Crystal record: Ba3Pt3Al2ZnIn3 (Cm)

This crystal was derived from BaPtZnIn (R3m) by replacing 66.7% of the Zn by Al in an ordered pattern.

Method
Structure relaxed by r2SCAN in a DFT program. Relaxed separately: the hybrid HSE06, PBEsol and the machine-learned potential PET-OMat-S.

Computing times, on virtual CPUs of a shared AMD EPYC server
Method | k-points | One run
r2SCAN | 5×5×5 | 3.8 min on 1 CPU
PBEsol | 5×5×5 | 2.5 min on 1 CPU
HSE06 | 5×5×5 | 90 s on 8 CPUs
PET-OMat-S | n/a | under 1 s on 1 CPU
One run is the wall time to compute the 12-atom cell from scratch, at fixed geometry with those k-points, plus any analysis of its bands, orbitals and charges, which differs between methods.

HSE06 tends to make a metal's bands too wide and its moments too large, so a GGA is often nearer to measurement. The density of states is a broadened average over interpolated bands, and can be 20% or more from the value at the Fermi level itself.

Structure
data_Ba3Pt3Al2ZnIn3
_symmetry_space_group_name_H-M 'Cm'
_symmetry_Int_Tables_number 8
_cell_length_a 7.824
_cell_length_b 13.557
_cell_length_c 6.595
_cell_angle_alpha 90
_cell_angle_beta 113.27
_cell_angle_gamma 90
loop_
_atom_site_label
_atom_site_fract_x
_atom_site_fract_y
_atom_site_fract_z
Al1 0.368 0.1663 0.603
Zn1 0.8684 0 0.6079
In1 0.1463 0.3382 0.4216
In2 0.1299 0 0.4239
Ba1 0.3393 0.3327 0.0079
Ba2 0.3297 0 0.0097
Pt1 0.0404 0.1727 0.6035
Pt2 0.5214 0 0.5986

Stability
At 0 K, r2SCAN finds no imaginary vibration at the zone centre. Its r2SCAN energy of mixing from BaPtZnIn and BaPtAlIn in the R3m structure is −5 meV/atom.

Properties
Method | Formation energy (eV/atom) | Volume per atom (Å³) | Bulk modulus (GPa) | Density of states within 0.4 eV of E_F (states/eV per atom)
r2SCAN | −0.719 | 26.78 | n/a | 0.54
HSE06 | −0.714 | 26.95 | n/a | 0.45
PBEsol | −0.607 | 25.91 | 57 | 0.58
PET-OMat-S | −0.601 | 27.32 | 48 | n/a

It has no band gap in r2SCAN. It has none in HSE06 either.